Crystal record: Sn3GeS5Se3 (P1)

Sn3GeS5Se3 was modelled from Sn4S5Se3 (Cm; itself made from SnS2 by substitution) by replacing 25% of the Sn by Ge in an ordered pattern.

VASP relaxed the cell in PBEsol, with PBE PAW potentials (S, Ge_d, Se, Sn_d), a 500 eV cutoff, Gaussian smearing of 0.1 eV. A copy was also relaxed with the machine-learned potential SevenNet-l3i5.

Computing times, on virtual CPUs of a shared server
Method | k-points | One run
PBEsol (VASP) | 5×5×5 | 3.5 min on 8 CPUs
SevenNet-l3i5 | n/a | under 1 s on 1 CPU
One run is the wall time to compute the 12-atom cell from scratch, at fixed geometry with those k-points, plus any analysis of its bands, orbitals and charges, which differs between methods.

The formation energy's elemental references include the S8 molecule.

data_Sn3GeS5Se3
_symmetry_space_group_name_H-M 'P1'
_symmetry_Int_Tables_number 1
_cell_length_a 7.229
_cell_length_b 7.282
_cell_length_c 7.35
_cell_angle_alpha 61.46
_cell_angle_beta 61.07
_cell_angle_gamma 60.9
loop_
_atom_site_label
_atom_site_fract_x
_atom_site_fract_y
_atom_site_fract_z
S1 0.3783 0.3739 0.3793
S2 0.3909 0.3889 0.8561
S3 0.8738 0.87 0.8738
S4 0.8607 0.857 0.3952
S5 0.8613 0.3889 0.8602
Se1 0.3807 0.8839 0.38
Se2 0.8906 0.3755 0.3781
Se3 0.3601 0.8699 0.874
Ge1 0.6269 0.624 0.6268
Sn1 0.6264 0.6224 0.1238
Sn2 0.626 0.1224 0.6268
Sn3 0.1242 0.6234 0.6259

Band gap (eV): PBEsol gives 0.15
Formation energy (eV/atom): PBEsol gives −0.338, SevenNet-l3i5 gives −0.297
Volume per atom (Å³): PBEsol gives 23.38, SevenNet-l3i5 gives 24.96
Bulk modulus (GPa): SevenNet-l3i5 gives 33

The PBEsol gap is so narrow that the bands may be crossed or inverted.

At 0 K, SevenNet-l3i5 finds no imaginary vibration at the zone centre. Its PBEsol energy of mixing from Sn4S5Se3 and Ge4S5Se3 in the Cm structure is +9 meV/atom.